Relaxed structures: MgAu2Ga

In MgAu2Ga, one Ga atom in 8 was replaced by Al or In. All runs used one cell of 32 atoms, in which the atoms and the lattice relaxed.

MgAu2Ga (P63/mmc), relaxed in HSE06:
{"group": "P6_3/mmc", "cell": {"a": 4.403, "c": 8.677}, "sites": [["Au", "4f", "1/3", "2/3", 0.0892], ["Ga", "2a", 0, 0, 0], ["Mg", "2d", "1/3", "2/3", 0.75]]}

Al substituting for Ga in MgAu2Ga (P63/mmc), 1 in 8, relaxed in r2SCAN:
{"group": "P-3m1", "cell": {"a": 8.766, "c": 8.675}, "sites": [["Al", "1a", 0, 0, 0], ["Au", "2d", "1/3", "2/3", 0.5923], ["Au", "2d", "1/3", "2/3", 0.9137], ["Au", "6i", 0.1645, 0.3291, 0.0896], ["Au", "6i", 0.167, 0.334, 0.4105], ["Ga", "1b", 0, 0, 0.5], ["Ga", "3e", 0, 0.5, 0], ["Ga", "3f", 0, 0.5, 0.5], ["Mg", "2d", "1/3", "2/3", 0.2512], ["Mg", "6i", 0.1667, 0.3335, 0.7504]]}

Al substituting for Ga in MgAu2Ga (P63/mmc), 1 in 8, relaxed in PBEsol:
{"group": "P-3m1", "cell": {"a": 8.745, "c": 8.606}, "sites": [["Al", "1a", 0, 0, 0], ["Au", "2d", "1/3", "2/3", 0.5911], ["Au", "2d", "1/3", "2/3", 0.9136], ["Au", "6i", 0.1648, 0.3296, 0.089], ["Au", "6i", 0.1669, 0.3339, 0.411], ["Ga", "1b", 0, 0, 0.5], ["Ga", "3e", 0, 0.5, 0], ["Ga", "3f", 0, 0.5, 0.5], ["Mg", "2d", "1/3", "2/3", 0.251], ["Mg", "6i", 0.1668, 0.3337, 0.7502]]}

Al substituting for Ga in MgAu2Ga (P63/mmc), 1 in 8, relaxed in HSE06:
{"group": "P-3m1", "cell": {"a": 8.802, "c": 8.669}, "sites": [["Al", "1a", 0, 0, 0], ["Au", "2d", "1/3", "2/3", 0.0862], ["Au", "2d", "1/3", "2/3", 0.4088], ["Au", "6i", 0.1646, 0.3292, 0.9112], ["Au", "6i", 0.167, 0.3339, 0.5889], ["Ga", "1b", 0, 0, 0.5], ["Ga", "3e", 0, 0.5, 0], ["Ga", "3f", 0, 0.5, 0.5], ["Mg", "2d", "1/3", "2/3", 0.7492], ["Mg", "6i", 0.1667, 0.3334, 0.2497]]}

In substituting for Ga in MgAu2Ga (P63/mmc), 1 in 8, relaxed in r2SCAN:
{"group": "P-3m1", "cell": {"a": 8.824, "c": 8.688}, "sites": [["Au", "2d", "1/3", "2/3", 0.0924], ["Au", "2d", "1/3", "2/3", 0.4117], ["Au", "6i", 0.1659, 0.3318, 0.5884], ["Au", "6i", 0.1726, 0.3452, 0.9076], ["Ga", "1b", 0, 0, 0.5], ["Ga", "3e", 0, 0.5, 0], ["Ga", "3f", 0, 0.5, 0.5], ["In", "1a", 0, 0, 0], ["Mg", "2d", "1/3", "2/3", 0.7453], ["Mg", "6i", 0.1679, 0.3358, 0.2498]]}

In substituting for Ga in MgAu2Ga (P63/mmc), 1 in 8, relaxed in PBEsol:
{"group": "P-3m1", "cell": {"a": 8.801, "c": 8.615}, "sites": [["Au", "2d", "1/3", "2/3", 0.0915], ["Au", "2d", "1/3", "2/3", 0.412], ["Au", "6i", 0.166, 0.332, 0.5878], ["Au", "6i", 0.1725, 0.345, 0.9083], ["Ga", "1b", 0, 0, 0.5], ["Ga", "3e", 0, 0.5, 0], ["Ga", "3f", 0, 0.5, 0.5], ["In", "1a", 0, 0, 0], ["Mg", "2d", "1/3", "2/3", 0.7456], ["Mg", "6i", 0.1677, 0.3353, 0.2497]]}

In substituting for Ga in MgAu2Ga (P63/mmc), 1 in 8, relaxed in HSE06:
{"group": "P-3m1", "cell": {"a": 8.861, "c": 8.68}, "sites": [["Au", "2d", "1/3", "2/3", 0.0913], ["Au", "2d", "1/3", "2/3", 0.4121], ["Au", "6i", 0.166, 0.332, 0.5878], ["Au", "6i", 0.1724, 0.3447, 0.9085], ["Ga", "1b", 0, 0, 0.5], ["Ga", "3e", 0, 0.5, 0], ["Ga", "3f", 0, 0.5, 0.5], ["In", "1a", 0, 0, 0], ["Mg", "2d", "1/3", "2/3", 0.7457], ["Mg", "6i", 0.1678, 0.3357, 0.2498]]}
